Relaxed structures: AmOCl

In AmOCl, one Cl atom in 8 was replaced by Br or I. All runs used one cell of 24 atoms, in which the atoms and the lattice relaxed.

Br substituting for Cl in AmOCl (P4/nmm), 1 in 8, spin-polarized, relaxed in PBEsol:
{"group": "I4mm", "cell": {"a": 7.901, "c": 13.494}, "sites": [["Am", "2a", 0, 0, 0.3351], ["Am", "2a", 0, 0, 0.8372], ["Am", "4b", 0, 0.5, 0.3383], ["Am", "8c", 0.2492, 0.2492, 0.1633], ["Br", "2a", 0, 0, 0.5612], ["Cl", "2a", 0, 0, 0.0669], ["Cl", "4b", 0, 0.5, 0.0652], ["Cl", "8c", 0.2468, 0.2468, 0.9341], ["O", "8d", 0, 0.2505, 0.2507], ["O", "8d", 0, 0.2507, 0.75]]}

I substituting for Cl in AmOCl (P4/nmm), 1 in 8, spin-polarized, relaxed in PBEsol:
{"group": "I4mm", "cell": {"a": 7.9, "c": 13.875}, "sites": [["Am", "2a", 0, 0, 0.33], ["Am", "2a", 0, 0, 0.8349], ["Am", "4b", 0, 0.5, 0.3384], ["Am", "8c", 0.2482, 0.2482, 0.1663], ["Cl", "2a", 0, 0, 0.0735], ["Cl", "4b", 0, 0.5, 0.0667], ["Cl", "8c", 0.2403, 0.2403, 0.9313], ["I", "2a", 0, 0, 0.5554], ["O", "8d", 0, 0.2512, 0.2519], ["O", "8d", 0, 0.2515, 0.7495]]}

I substituting for Cl in AmOCl (P4/nmm), 1 in 8, spin-polarized, relaxed in r2SCAN (doubtful: it relaxed to a cell whose proportions differ from the given one's by over 8%):
{"group": "I4mm", "cell": {"a": 7.874, "c": 15.218}, "sites": [["Am", "2a", 0, 0, 0.3339], ["Am", "2a", 0, 0, 0.8304], ["Am", "4b", 0, 0.5, 0.3332], ["Am", "8c", 0.247, 0.247, 0.1709], ["Cl", "2a", 0, 0, 0.0791], ["Cl", "4b", 0, 0.5, 0.0757], ["Cl", "8c", 0.2403, 0.2403, 0.9226], ["I", "2a", 0, 0, 0.5556], ["O", "8d", 0, 0.2491, 0.2533], ["O", "8d", 0, 0.2514, 0.749]]}
